Relaxed structures: ScInO3

One point defect at a time was put into ScInO3: In vacancy; Sc-on-In antisite. The perfect cell has 30 atoms. Its lattice was held, and the atoms relaxed.

A neutral In vacancy in ScInO3 (P63/mmc), 30-atom cell, spin-polarized, relaxed in PBE:
{"group": "P-31m", "cell": {"a": 5.993, "c": 12.705}, "sites": [["In", "1a", 0, 0, 0], ["In", "2c", "1/3", "2/3", 0], ["In", "2d", "1/3", "2/3", 0.5], ["O", "2e", 0, 0, 0.2661], ["O", "4h", "1/3", "2/3", 0.2273], ["O", "6k", 0, 0.3291, 0.9177], ["O", "6k", 0, 0.4675, 0.3931], ["Sc", "6k", 0, 0.3365, 0.7444]]}

A neutral Sc-on-In antisite in ScInO3 (P63/mmc), 30-atom cell, relaxed in PBE:
{"group": "P-31m", "cell": {"a": 5.993, "c": 12.705}, "sites": [["In", "1a", 0, 0, 0], ["In", "2c", "1/3", "2/3", 0], ["In", "2d", "1/3", "2/3", 0.5], ["O", "2e", 0, 0, 0.2515], ["O", "4h", "1/3", "2/3", 0.2523], ["O", "6k", 0, 0.326, 0.5805], ["O", "6k", 0, 0.3334, 0.9169], ["Sc", "1b", 0, 0, 0.5], ["Sc", "6k", 0, 0.3333, 0.7482]]}
